Crystal record: In3Ga5NAs7 (P1)

In3Ga5NAs7 was built from Ga8NAs7 (R3; itself made from GaAs by substitution) by replacing 37.5% of the Ga by In in an ordered pattern.

r2SCAN: meta-GGA DFT (VASP), gave the structure
PBEsol: plane-wave DFT (VASP), relaxed for itself
PET-OMat-S: machine-learned potential, relaxed for itself

Computing times, on virtual CPUs of a shared Intel Xeon server
Method | k-points | One run
r2SCAN (VASP) | 4×4×4 | 3.3 min on 12 CPUs
PBEsol (VASP) | 4×4×4 | 3.8 min on 8 CPUs
HSE06 (VASP) | 2×2×2 | 4.6 min on 16 CPUs
PET-OMat-S | n/a | under 1 s on 1 CPU
One run is the wall time to compute the 16-atom cell from scratch, at fixed geometry with those k-points, plus any analysis of its bands, orbitals and charges, which differs between methods.

The crystal is triclinic, P1 (No. 1), with a = 6.992 Å, b = 6.998 Å, c = 7.010 Å, α = 89.5°, β = 89.4°, γ = 89.3°. Its sites are N (0.848, 0.851, 0.848); In (0.661, 0.669, 0.666), (0.842, 0.172, 0.338), (0.184, 0.341, 0.848); Ga (0.335, 0.839, 0.184), (0.353, 0.351, 0.350), (0.100, 0.850, 0.690), (0.847, 0.688, 0.099), (0.688, 0.102, 0.847); As (0.634, 0.373, 0.107), (0.377, 0.111, 0.631), (0.120, 0.642, 0.366), (0.165, 0.140, 0.158), (0.339, 0.676, 0.871), (0.649, 0.850, 0.333), (0.856, 0.343, 0.665).

Method | Formation energy (eV/atom) | Volume per atom (Å³) | Bulk modulus (GPa)
r2SCAN | −0.167 | 21.44 | n/a
PBEsol | −0.074 | 21.03 | n/a
PET-OMat-S | −0.071 | 22.21 | 55

It has no band gap in r2SCAN. The tight-binding model GFN1-xTB has no result, as it failed a test of convergence.

At 0 K, PET-OMat-S finds no imaginary vibration at the zone centre. Its r2SCAN energy of mixing from Ga8NAs7 and In8NAs7 in the R3 structure is +43 meV/atom.